Relaxed structures: Ga2AlP3

In Ga2AlP3, every P atom was replaced by As or Sb. Each began in the structure of Ga2AlP3, and the atoms and the lattice relaxed within its symmetry.

Ga2AlP3 (I-4m2), relaxed in LDA (GPAW):
{"group": "I-4m2", "cell": {"a": 3.848, "c": 16.275}, "sites": [["Al", "2a", 0, 0, 0], ["Ga", "4e", 0, 0, 0.3333], ["P", "2c", 0, 0.5, 0.25], ["P", "4f", 0, 0.5, 0.5828]]}

Ga2AlAs3 (I-4m2), relaxed in PBEsol (VASP):
{"group": "I-4m2", "cell": {"a": 4.014, "c": 16.96}, "sites": [["Al", "2a", 0, 0, 0], ["As", "2c", 0, 0.5, 0.25], ["As", "4f", 0, 0.5, 0.5834], ["Ga", "4e", 0, 0, 0.3331]]}

Ga2AlSb3 (I-4m2), relaxed in LDA (GPAW):
{"group": "I-4m2", "cell": {"a": 4.295, "c": 18.132}, "sites": [["Al", "2a", 0, 0, 0], ["Ga", "4e", 0, 0, 0.3327], ["Sb", "2c", 0, 0.5, 0.25], ["Sb", "4f", 0, 0.5, 0.5841]]}

Ga2AlAs3 (I-4m2), held on the lattice of Ga2AlP3, relaxed in PBEsol (VASP):
{"group": "I-4m2", "cell": {"a": 3.856, "c": 16.318}, "sites": [["Al", "2a", 0, 0, 0], ["As", "2c", 0, 0.5, 0.25], ["As", "4f", 0, 0.5, 0.5835], ["Ga", "4e", 0, 0, 0.3331]]}
